Relaxed structures: Ce2ZrO6

Biaxial strain was applied to Ce2ZrO6 in the (100) plane. Positive strain is tensile. Indices refer to the conventional cell of the ordered crystal (Immm). On the cubic axes of the simpler crystal in which Zr and Ce aren't told apart, (100) is of the type {110}. The atoms and the rest of the lattice relaxed, so that the only stress is the imposed one.

Ce2ZrO6 (Immm), relaxed in PBE (VASP):
{"group": "Immm", "cell": {"a": 3.799, "b": 5.35, "c": 11.304}, "sites": [["Ce", "4i", 0, 0, 0.3356], ["O", "4h", 0, 0.2646, 0.5], ["O", "8l", 0, 0.2433, 0.16], ["Zr", "2a", 0, 0, 0]]}

Ce2ZrO6 (Immm), +0.5% biaxial strain in the (100) plane, relaxed in PBE (VASP):
{"group": "Immm", "cell": {"a": 3.78, "b": 5.377, "c": 11.361}, "sites": [["Ce", "4i", 0, 0, 0.3357], ["O", "4h", 0, 0.2645, 0.5], ["O", "8l", 0, 0.2428, 0.16], ["Zr", "2a", 0, 0, 0]]}

Ce2ZrO6 (Immm), +1% biaxial strain in the (100) plane, relaxed in PBE (VASP):
{"group": "Immm", "cell": {"a": 3.763, "b": 5.404, "c": 11.418}, "sites": [["Ce", "4i", 0, 0, 0.3358], ["O", "4h", 0, 0.2644, 0.5], ["O", "8l", 0, 0.2424, 0.1601], ["Zr", "2a", 0, 0, 0]]}

Ce2ZrO6 (Immm), +1.5% biaxial strain in the (100) plane, relaxed in PBE (VASP):
{"group": "Immm", "cell": {"a": 3.746, "b": 5.43, "c": 11.474}, "sites": [["Ce", "4i", 0, 0, 0.3359], ["O", "4h", 0, 0.2643, 0.5], ["O", "8l", 0, 0.242, 0.1602], ["Zr", "2a", 0, 0, 0]]}

Ce2ZrO6 (Immm), +1.5% biaxial strain in the (100) plane, other dimensions held, relaxed in PBE (VASP):
{"group": "Immm", "cell": {"a": 3.799, "b": 5.43, "c": 11.474}, "sites": [["Ce", "4i", 0, 0, 0.336], ["O", "4h", 0, 0.2644, 0.5], ["O", "8l", 0, 0.2427, 0.1599], ["Zr", "2a", 0, 0, 0]]}
